Sr2PbGeO6 (Fm-3m)

Sr2PbGeO6 was built from Sr2ZrSnO6 (Fm-3m; itself made from SrZrO3 by substitution) by replacing Zr by Pb, then replacing Sn by Ge.

Method
VASP relaxed the cell in r2SCAN, with PBE PAW potentials (O, Ge_d, Sr_sv, Pb_d), a 520 eV cutoff, Gaussian smearing of 0.1 eV. A copy was also relaxed with the machine-learned potential SevenNet-l3i5.

Computing times, on virtual CPUs of a shared AMD EPYC server
Method | k-points | One run
r2SCAN (VASP) | 6×6×6 | not given
r2SCAN (GPAW) | 6×6×6 | 2.6 min on 6 CPUs
rSCAN (VASP) | 6×6×6 | not given
SevenNet-l3i5 | n/a | under 1 s on 1 CPU
One run is the wall time to compute the 10-atom cell from scratch, at fixed geometry with those k-points, plus any analysis of its bands, orbitals and charges, which differs between methods.

A machine-learned potential finds that this structure, once disturbed, distorts and gains at least 42 meV per atom.

Structure
data_Sr2PbGeO6
_symmetry_space_group_name_H-M 'Fm-3m'
_symmetry_Int_Tables_number 225
_cell_length_a 8.033
_cell_length_b 8.033
_cell_length_c 8.033
_cell_angle_alpha 90
_cell_angle_beta 90
_cell_angle_gamma 90
loop_
_atom_site_label
_atom_site_fract_x
_atom_site_fract_y
_atom_site_fract_z
O1 0 0 0.2646
Sr1 0.25 0.25 0.25
Pb1 0 0 0
Ge1 0 0 0.5

Ge has 6 O at 1.89 Å; Pb has 6 O at 2.13 Å.

Stability
At 0 K, SevenNet-l3i5 finds it unstable, with imaginary vibration at the zone centre (down to 180i cm⁻¹).

Properties
Property | Method and value
Formation energy (eV/atom) | r2SCAN gives −2.169, SevenNet-l3i5 gives −1.903
Volume per atom (Å³) | r2SCAN gives 12.96, SevenNet-l3i5 gives 13.54
Bulk modulus (GPa) | SevenNet-l3i5 gives 128

It has no band gap in r2SCAN.